Relaxed structures: Si3Ge3N8

Biaxial strain was applied to Si3Ge3N8 in the (001) plane. Positive strain is tensile. Indices refer to the conventional cell of the ordered crystal (Pm). On the hexagonal axes of the simpler crystal in which Ge and Si aren't told apart, (001) is of the type {10-10}. The atoms and the rest of the lattice relaxed, so that the only stress is the imposed one.

Si3Ge3N8 (Pm), -0.5% biaxial strain in the (001) plane, relaxed in PBE (VASP):
{"group": "Pm", "cell": {"a": 7.827, "b": 2.999, "c": 7.908, "beta": 119.5}, "sites": [["Ge", "1a", 0.4082, 0, 0.1776], ["Ge", "1b", 0.1669, 0.5, 0.7634], ["Ge", "1b", 0.5988, 0.5, 0.8283], ["N", "1a", 0.016, 0, 0.6979], ["N", "1a", 0.2936, 0, 0.3357], ["N", "1a", 0.6774, 0, 0.3381], ["N", "1a", 0.685, 0, 0.9836], ["N", "1b", 0.3303, 0.5, 0.6584], ["N", "1b", 0.3333, 0.5, 0.0278], ["N", "1b", 0.6952, 0.5, 0.6544], ["N", "1b", 0.9714, 0.5, 0.3039], ["Si", "1a", 0.7629, 0, 0.5866], ["Si", "1a", 0.8321, 0, 0.2375], ["Si", "1b", 0.2289, 0.5, 0.4067]]}

Si3Ge3N8 (Pm), +0.5% biaxial strain in the (001) plane, relaxed in PBE (VASP):
{"group": "Pm", "cell": {"a": 7.885, "b": 3.029, "c": 7.902, "beta": 119.9}, "sites": [["Ge", "1a", 0.2304, 0, 0.4092], ["Ge", "1b", 0.4052, 0.5, 0.1681], ["Ge", "1b", 0.7703, 0.5, 0.5976], ["N", "1a", 0.3191, 0, 0.0186], ["N", "1a", 0.3385, 0, 0.6783], ["N", "1a", 0.7001, 0, 0.6823], ["N", "1a", 0.9574, 0, 0.2895], ["N", "1b", 0.0417, 0.5, 0.6992], ["N", "1b", 0.3068, 0.5, 0.3362], ["N", "1b", 0.6663, 0.5, 0.9692], ["N", "1b", 0.6727, 0.5, 0.3294], ["Si", "1a", 0.1761, 0, 0.7665], ["Si", "1a", 0.5929, 0, 0.8307], ["Si", "1b", 0.8225, 0.5, 0.2253]]}

Si3Ge3N8 (Pm), +1% biaxial strain in the (001) plane, relaxed in PBE (VASP):
{"group": "Pm", "cell": {"a": 7.873, "b": 3.044, "c": 7.891, "beta": 119.47}, "sites": [["Ge", "1a", 0.2303, 0, 0.4096], ["Ge", "1b", 0.406, 0.5, 0.1687], ["Ge", "1b", 0.7704, 0.5, 0.5971], ["N", "1a", 0.3196, 0, 0.0199], ["N", "1a", 0.3382, 0, 0.6787], ["N", "1a", 0.6995, 0, 0.6811], ["N", "1a", 0.9571, 0, 0.2874], ["N", "1b", 0.0421, 0.5, 0.7012], ["N", "1b", 0.3073, 0.5, 0.3375], ["N", "1b", 0.6657, 0.5, 0.9681], ["N", "1b", 0.6731, 0.5, 0.329], ["Si", "1a", 0.176, 0, 0.7684], ["Si", "1a", 0.5921, 0, 0.83], ["Si", "1b", 0.8226, 0.5, 0.2234]]}

Si3Ge3N8 (Pm), +1% biaxial strain in the (001) plane, other dimensions held, relaxed in PBE (VASP):
{"group": "Pm", "cell": {"a": 7.916, "b": 3.044, "c": 7.934, "beta": 119.83}, "sites": [["Ge", "1a", 0.2295, 0, 0.409], ["Ge", "1b", 0.4052, 0.5, 0.1689], ["Ge", "1b", 0.7712, 0.5, 0.5977], ["N", "1a", 0.32, 0, 0.0195], ["N", "1a", 0.3386, 0, 0.6784], ["N", "1a", 0.7002, 0, 0.6816], ["N", "1a", 0.9565, 0, 0.2888], ["N", "1b", 0.0427, 0.5, 0.7006], ["N", "1b", 0.3055, 0.5, 0.3358], ["N", "1b", 0.6663, 0.5, 0.9684], ["N", "1b", 0.6727, 0.5, 0.3293], ["Si", "1a", 0.1771, 0, 0.7678], ["Si", "1a", 0.5929, 0, 0.8299], ["Si", "1b", 0.8217, 0.5, 0.2243]]}
